Relaxed structures: SrPdSi2

In SrPdSi2, every Pd atom was replaced by Cu or Au. Each began in the structure of SrPdSi2, and the atoms and the lattice relaxed within its symmetry.

SrPdSi2 (Cmcm), relaxed in PBEsol:
{"group": "Cmcm", "cell": {"a": 4.368, "b": 17.447, "c": 4.113}, "sites": [["Pd", "4c", 0, 0.3217, 0.75], ["Si", "4c", 0, 0.2483, 0.25], ["Si", "4c", 0, 0.462, 0.75], ["Sr", "4c", 0, 0.1059, 0.75]]}

SrPdSi2 (Cmcm), relaxed in HSE06:
{"group": "Cmcm", "cell": {"a": 4.392, "b": 17.788, "c": 4.085}, "sites": [["Pd", "4c", 0, 0.3216, 0.75], ["Si", "4c", 0, 0.2481, 0.25], ["Si", "4c", 0, 0.4625, 0.75], ["Sr", "4c", 0, 0.1064, 0.75]]}

SrAuSi2 (Cmcm), relaxed in PBEsol:
{"group": "Cmcm", "cell": {"a": 4.456, "b": 17.749, "c": 4.173}, "sites": [["Au", "4c", 0, 0.3262, 0.25], ["Si", "4c", 0, 0.2474, 0.75], ["Si", "4c", 0, 0.4654, 0.25], ["Sr", "4c", 0, 0.104, 0.25]]}

SrAuSi2 (Cmcm), relaxed in HSE06:
{"group": "Cmcm", "cell": {"a": 4.498, "b": 18.124, "c": 4.132}, "sites": [["Au", "4c", 0, 0.3275, 0.25], ["Si", "4c", 0, 0.2468, 0.75], ["Si", "4c", 0, 0.4654, 0.25], ["Sr", "4c", 0, 0.1035, 0.25]]}

SrAuSi2 (Cmcm), held on the lattice of SrPdSi2, relaxed in r2SCAN:
{"group": "Cmcm", "cell": {"a": 4.426, "b": 17.69, "c": 4.11}, "sites": [["Au", "4c", 0, 0.327, 0.75], ["Si", "4c", 0, 0.247, 0.25], ["Si", "4c", 0, 0.4657, 0.75], ["Sr", "4c", 0, 0.1032, 0.75]]}

SrAuSi2 (Cmcm), held on the lattice of SrPdSi2, relaxed in PBEsol:
{"group": "Cmcm", "cell": {"a": 4.368, "b": 17.446, "c": 4.113}, "sites": [["Au", "4c", 0, 0.3269, 0.25], ["Si", "4c", 0, 0.2473, 0.75], ["Si", "4c", 0, 0.4659, 0.25], ["Sr", "4c", 0, 0.1034, 0.25]]}

SrAuSi2 (Cmcm), held on the lattice of SrPdSi2, relaxed in HSE06:
{"group": "Cmcm", "cell": {"a": 4.392, "b": 17.785, "c": 4.086}, "sites": [["Au", "4c", 0, 0.3279, 0.25], ["Si", "4c", 0, 0.2466, 0.75], ["Si", "4c", 0, 0.4659, 0.25], ["Sr", "4c", 0, 0.1027, 0.25]]}
